Relaxed structures: Cd6ZnS2Se5

In Cd6ZnS2Se5, one Cd atom in 24 (site 1 of 6) was replaced by Ga or In. All runs used one cell of 56 atoms, in which the atoms and the lattice relaxed.

Cd6ZnS2Se5 (R3m), relaxed in r2SCAN+D3(BJ)-ATM:
{"group": "R3m", "cell": {"a": 4.214, "c": 72.668}, "sites": [["Cd", "3a", 0, 0, 0.0003], ["Cd", "3a", 0, 0, 0.284], ["Cd", "3a", 0, 0, 0.429], ["Cd", "3a", 0, 0, 0.5716], ["Cd", "3a", 0, 0, 0.7166], ["Cd", "3a", 0, 0, 0.8552], ["S", "3a", 0, 0, 0.2492], ["S", "3a", 0, 0, 0.3942], ["Se", "3a", 0, 0, 0.109], ["Se", "3a", 0, 0, 0.5353], ["Se", "3a", 0, 0, 0.6803], ["Se", "3a", 0, 0, 0.8188], ["Se", "3a", 0, 0, 0.964], ["Zn", "3a", 0, 0, 0.1426]]}

Cd6ZnS2Se5 (R3m), relaxed in HSE06:
{"group": "R3m", "cell": {"a": 4.242, "c": 73.059}, "sites": [["Cd", "3a", 0, 0, 0.0003], ["Cd", "3a", 0, 0, 0.2841], ["Cd", "3a", 0, 0, 0.429], ["Cd", "3a", 0, 0, 0.5717], ["Cd", "3a", 0, 0, 0.7165], ["Cd", "3a", 0, 0, 0.8554], ["S", "3a", 0, 0, 0.2493], ["S", "3a", 0, 0, 0.3941], ["Se", "3a", 0, 0, 0.1087], ["Se", "3a", 0, 0, 0.5353], ["Se", "3a", 0, 0, 0.6802], ["Se", "3a", 0, 0, 0.819], ["Se", "3a", 0, 0, 0.964], ["Zn", "3a", 0, 0, 0.1425]]}

Ga substituting for Cd (site 1 of 6) in Cd6ZnS2Se5 (R3m), 1 in 24, relaxed in r2SCAN:
{"group": "R3m", "cell": {"a": 8.459, "c": 72.897}, "sites": [["Cd", "3a", 0, 0, 0.2835], ["Cd", "3a", 0, 0, 0.4283], ["Cd", "3a", 0, 0, 0.5721], ["Cd", "3a", 0, 0, 0.7171], ["Cd", "3a", 0, 0, 0.8549], ["Cd", "9b", 0.0009, 0.5005, 0.5714], ["Cd", "9b", 0.0027, 0.5013, 0.7166], ["Cd", "9b", 0.1667, 0.3335, 0.7625], ["Cd", "9b", 0.1672, 0.3344, 0.1886], ["Cd", "9b", 0.1677, 0.3354, 0.6177], ["Cd", "9b", 0.1678, 0.3355, 0.3334], ["Ga", "3a", 0, 0, 0.0008], ["S", "3a", 0, 0, 0.2489], ["S", "3a", 0, 0, 0.3931], ["S", "9b", 0.1668, 0.3337, 0.7275], ["S", "9b", 0.1676, 0.3352, 0.583], ["Se", "3a", 0, 0, 0.109], ["Se", "3a", 0, 0, 0.5357], ["Se", "3a", 0, 0, 0.6806], ["Se", "3a", 0, 0, 0.8185], ["Se", "3a", 0, 0, 0.9666], ["Se", "9b", 0.0006, 0.5003, 0.5352], ["Se", "9b", 0.0015, 0.5007, 0.964], ["Se", "9b", 0.0017, 0.5008, 0.1087], ["Se", "9b", 0.0156, 0.5078, 0.6794], ["Se", "9b", 0.1669, 0.3337, 0.1522], ["Zn", "3a", 0, 0, 0.1427], ["Zn", "9b", 0.0008, 0.5004, 0.1425]]}

Ga substituting for Cd (site 1 of 6) in Cd6ZnS2Se5 (R3m), 1 in 24, relaxed in PBEsol:
{"group": "R3m", "cell": {"a": 8.391, "c": 72.274}, "sites": [["Cd", "3a", 0, 0, 0.1451], ["Cd", "3a", 0, 0, 0.2829], ["Cd", "3a", 0, 0, 0.4278], ["Cd", "3a", 0, 0, 0.5718], ["Cd", "3a", 0, 0, 0.7166], ["Cd", "9b", 0.0001, 0.5, 0.5709], ["Cd", "9b", 0.0011, 0.5006, 0.1447], ["Cd", "9b", 0.0017, 0.5008, 0.7157], ["Cd", "9b", 0.0024, 0.5012, 0], ["Cd", "9b", 0.1672, 0.3343, 0.7618], ["Cd", "9b", 0.168, 0.3361, 0.6167], ["Ga", "3a", 0, 0, 0.9993], ["S", "3a", 0, 0, 0.6069], ["S", "3a", 0, 0, 0.7511], ["S", "9b", 0.0003, 0.5001, 0.6059], ["S", "9b", 0.0018, 0.5009, 0.7504], ["Se", "3a", 0, 0, 0.0336], ["Se", "3a", 0, 0, 0.1815], ["Se", "3a", 0, 0, 0.3194], ["Se", "3a", 0, 0, 0.4642], ["Se", "3a", 0, 0, 0.891], ["Se", "9b", 0.0004, 0.5002, 0.1811], ["Se", "9b", 0.167, 0.334, 0.7981], ["Se", "9b", 0.1675, 0.3349, 0.3694], ["Se", "9b", 0.1676, 0.3351, 0.2247], ["Se", "9b", 0.1737, 0.3474, 0.6538], ["Zn", "3a", 0, 0, 0.8572], ["Zn", "9b", 0.1671, 0.3341, 0.1908]]}

Ga substituting for Cd (site 1 of 6) in Cd6ZnS2Se5 (R3m), 1 in 24, relaxed in HSE06:
{"group": "R3m", "cell": {"a": 8.483, "c": 73.003}, "sites": [["Cd", "3a", 0, 0, 0.2836], ["Cd", "3a", 0, 0, 0.4283], ["Cd", "3a", 0, 0, 0.5722], ["Cd", "3a", 0, 0, 0.717], ["Cd", "3a", 0, 0, 0.8551], ["Cd", "9b", 0.0009, 0.5004, 0.5716], ["Cd", "9b", 0.0027, 0.5014, 0.7166], ["Cd", "9b", 0.1667, 0.3334, 0.7624], ["Cd", "9b", 0.1671, 0.3342, 0.1888], ["Cd", "9b", 0.1673, 0.3346, 0.6178], ["Cd", "9b", 0.1679, 0.3358, 0.3334], ["Ga", "3a", 0, 0, 0.0008], ["S", "3a", 0, 0, 0.249], ["S", "3a", 0, 0, 0.3931], ["S", "9b", 0.1668, 0.3336, 0.7274], ["S", "9b", 0.1676, 0.3352, 0.5831], ["Se", "3a", 0, 0, 0.1088], ["Se", "3a", 0, 0, 0.5357], ["Se", "3a", 0, 0, 0.6804], ["Se", "3a", 0, 0, 0.8187], ["Se", "3a", 0, 0, 0.9666], ["Se", "9b", 0.0006, 0.5003, 0.5353], ["Se", "9b", 0.0015, 0.5008, 0.1085], ["Se", "9b", 0.0015, 0.5008, 0.964], ["Se", "9b", 0.0161, 0.5081, 0.6793], ["Se", "9b", 0.1668, 0.3336, 0.1523], ["Zn", "3a", 0, 0, 0.1427], ["Zn", "9b", 0.0007, 0.5004, 0.1424]]}

In substituting for Cd (site 1 of 6) in Cd6ZnS2Se5 (R3m), 1 in 24, relaxed in r2SCAN:
{"group": "R3m", "cell": {"a": 8.477, "c": 73.166}, "sites": [["Cd", "3a", 0, 0, 0.2835], ["Cd", "3a", 0, 0, 0.4294], ["Cd", "3a", 0, 0, 0.5712], ["Cd", "3a", 0, 0, 0.7171], ["Cd", "3a", 0, 0, 0.8551], ["Cd", "9b", 0.0002, 0.5001, 0.8551], ["Cd", "9b", 0.0002, 0.5001, 0.7175], ["Cd", "9b", 0.0002, 0.5001, 0.4294], ["Cd", "9b", 0.0027, 0.5014, 0.2835], ["Cd", "9b", 0.1667, 0.3334, 0.9046], ["Cd", "9b", 0.1686, 0.3371, 0.3332], ["In", "3a", 0, 0, 0.0004], ["S", "3a", 0, 0, 0.249], ["S", "3a", 0, 0, 0.3944], ["S", "9b", 0.0004, 0.5002, 0.3944], ["S", "9b", 0.1667, 0.3334, 0.5823], ["Se", "3a", 0, 0, 0.109], ["Se", "3a", 0, 0, 0.535], ["Se", "3a", 0, 0, 0.6806], ["Se", "3a", 0, 0, 0.8188], ["Se", "3a", 0, 0, 0.964], ["Se", "9b", 0.0001, 0.5, 0.8188], ["Se", "9b", 0.0006, 0.5003, 0.9639], ["Se", "9b", 0.1667, 0.3334, 0.4424], ["Se", "9b", 0.1667, 0.3334, 0.8684], ["Se", "9b", 0.1673, 0.3346, 0.0138], ["Zn", "3a", 0, 0, 0.1426], ["Zn", "9b", 0.1667, 0.3334, 0.476]]}

In substituting for Cd (site 1 of 6) in Cd6ZnS2Se5 (R3m), 1 in 24, relaxed in PBEsol:
{"group": "R3m", "cell": {"a": 8.409, "c": 72.515}, "sites": [["Cd", "3a", 0, 0, 0.1449], ["Cd", "3a", 0, 0, 0.2828], ["Cd", "3a", 0, 0, 0.4287], ["Cd", "3a", 0, 0, 0.5707], ["Cd", "3a", 0, 0, 0.7166], ["Cd", "9b", 0.0042, 0.5021, 0.0002], ["Cd", "9b", 0.1667, 0.3333, 0.4782], ["Cd", "9b", 0.1667, 0.3334, 0.762], ["Cd", "9b", 0.1668, 0.3335, 0.904], ["Cd", "9b", 0.1669, 0.3338, 0.6158], ["Cd", "9b", 0.1681, 0.3361, 0.0498], ["In", "3a", 0, 0, 0.9995], ["S", "3a", 0, 0, 0.6057], ["S", "3a", 0, 0, 0.7511], ["S", "9b", 0.0002, 0.5001, 0.751], ["S", "9b", 0.1669, 0.3337, 0.939], ["Se", "3a", 0, 0, 0.036], ["Se", "3a", 0, 0, 0.1812], ["Se", "3a", 0, 0, 0.3194], ["Se", "3a", 0, 0, 0.4649], ["Se", "3a", 0, 0, 0.891], ["Se", "9b", 0.0025, 0.5012, 0.3195], ["Se", "9b", 0.1667, 0.3334, 0.7982], ["Se", "9b", 0.1667, 0.3334, 0.5145], ["Se", "9b", 0.1667, 0.3335, 0.2243], ["Se", "9b", 0.1671, 0.3342, 0.3695], ["Zn", "3a", 0, 0, 0.8573], ["Zn", "9b", 0, 0.5, 0.8572]]}

In substituting for Cd (site 1 of 6) in Cd6ZnS2Se5 (R3m), 1 in 24, relaxed in r2SCAN+D3(BJ)-ATM:
{"group": "R3m", "cell": {"a": 8.441, "c": 72.884}, "sites": [["Cd", "3a", 0, 0, 0.2835], ["Cd", "3a", 0, 0, 0.4294], ["Cd", "3a", 0, 0, 0.5712], ["Cd", "3a", 0, 0, 0.7172], ["Cd", "3a", 0, 0, 0.8551], ["Cd", "9b", 0.0001, 0.5001, 0.7175], ["Cd", "9b", 0.0001, 0.5001, 0.855], ["Cd", "9b", 0.0002, 0.5001, 0.4294], ["Cd", "9b", 0.0026, 0.5013, 0.2835], ["Cd", "9b", 0.1667, 0.3333, 0.9046], ["Cd", "9b", 0.1685, 0.337, 0.3332], ["In", "3a", 0, 0, 0.0004], ["S", "3a", 0, 0, 0.249], ["S", "3a", 0, 0, 0.3944], ["S", "9b", 0.0004, 0.5002, 0.3944], ["S", "9b", 0.1667, 0.3334, 0.5823], ["Se", "3a", 0, 0, 0.109], ["Se", "3a", 0, 0, 0.535], ["Se", "3a", 0, 0, 0.6806], ["Se", "3a", 0, 0, 0.8188], ["Se", "3a", 0, 0, 0.964], ["Se", "9b", 0.0001, 0.5, 0.8187], ["Se", "9b", 0.0007, 0.5003, 0.9639], ["Se", "9b", 0.1667, 0.3334, 0.8684], ["Se", "9b", 0.1667, 0.3334, 0.4424], ["Se", "9b", 0.1675, 0.335, 0.0139], ["Zn", "3a", 0, 0, 0.1427], ["Zn", "9b", 0.1667, 0.3334, 0.4761]]}

In substituting for Cd (site 1 of 6) in Cd6ZnS2Se5 (R3m), 1 in 24, relaxed in HSE06:
{"group": "R3m", "cell": {"a": 8.501, "c": 73.25}, "sites": [["Cd", "3a", 0, 0, 0.2835], ["Cd", "3a", 0, 0, 0.4292], ["Cd", "3a", 0, 0, 0.5714], ["Cd", "3a", 0, 0, 0.7171], ["Cd", "3a", 0, 0, 0.8553], ["Cd", "9b", 0.0001, 0.5, 0.5714], ["Cd", "9b", 0.0002, 0.5001, 0.4293], ["Cd", "9b", 0.0006, 0.5003, 0.7174], ["Cd", "9b", 0.0027, 0.5013, 0.2837], ["Cd", "9b", 0.1667, 0.3334, 0.1886], ["Cd", "9b", 0.1687, 0.3374, 0.3331], ["In", "3a", 0, 0, 0.0005], ["S", "3a", 0, 0, 0.249], ["S", "3a", 0, 0, 0.3942], ["S", "9b", 0.0003, 0.5002, 0.3943], ["S", "9b", 0.1669, 0.3337, 0.5825], ["Se", "3a", 0, 0, 0.1088], ["Se", "3a", 0, 0, 0.5352], ["Se", "3a", 0, 0, 0.6804], ["Se", "3a", 0, 0, 0.8189], ["Se", "3a", 0, 0, 0.9643], ["Se", "9b", 0, 0.5, 0.8189], ["Se", "9b", 0, 0.5, 0.5352], ["Se", "9b", 0.0002, 0.5001, 0.1088], ["Se", "9b", 0.0008, 0.5004, 0.9638], ["Se", "9b", 0.1667, 0.3334, 0.0136], ["Zn", "3a", 0, 0, 0.1426], ["Zn", "9b", 0, 0.5, 0.1426]]}
